Monoclinic Ge2Sb2STe4 from first principles

The starting structure is that of Ge2Sb2Te5 (Cm), with 1/5 of the Te replaced by S in one ordered arrangement.

How was it computed?
We optimised the atoms and lattice with plane-wave PBE in VASP, keeping the symmetry. For comparison we relaxed it with the machine-learned potential PET-OMAD-S.

Computing times, on virtual CPUs of a shared server
Method | k-points | One run
PBE (VASP) | 6×6×5 | 4.1 min on 6 CPUs
r2SCAN (VASP) | 6×6×5 | 5.7 min on 8 CPUs
PET-OMAD-S | n/a | under 1 s on 1 CPU
One run is the wall time to compute the 9-atom cell from scratch, at fixed geometry with those k-points, plus any analysis of its bands, orbitals and charges, which differs between methods.

A machine-learned potential finds that this structure, once disturbed, distorts and gains at least 28 meV per atom. The formation energy's elemental references include the S8 molecule.

What does the calculation predict?
Method | Formation energy (eV/atom) | Volume per atom (Å³)
PBE | −0.070 | 30.94
PET-OMAD-S | −0.076 | 28.54

It has no band gap in PBE.

What is known of its stability?
At 0 K, PET-OMAD-S finds it unstable, with imaginary vibration at the zone centre (down to 138i cm⁻¹).

Where are the atoms?
data_Ge2Sb2STe4
_symmetry_space_group_name_H-M 'Cm'
_symmetry_Int_Tables_number 8
_cell_length_a 13.379
_cell_length_b 6.049
_cell_length_c 9.573
_cell_angle_alpha 90
_cell_angle_beta 134.03
_cell_angle_gamma 90
loop_
_atom_site_label
_atom_site_fract_x
_atom_site_fract_y
_atom_site_fract_z
S1 0.0141 0 0.0378
Ge1 0.4913 0 0.9832
Ge2 0.0793 0 0.3358
Sb1 0.6883 0 0.7978
Sb2 0.3041 0 0.1973
Te1 0.8076 0 0.2137
Te2 0.4055 0 0.6234
Te3 0.6002 0 0.4022
Te4 0.2097 0 0.8088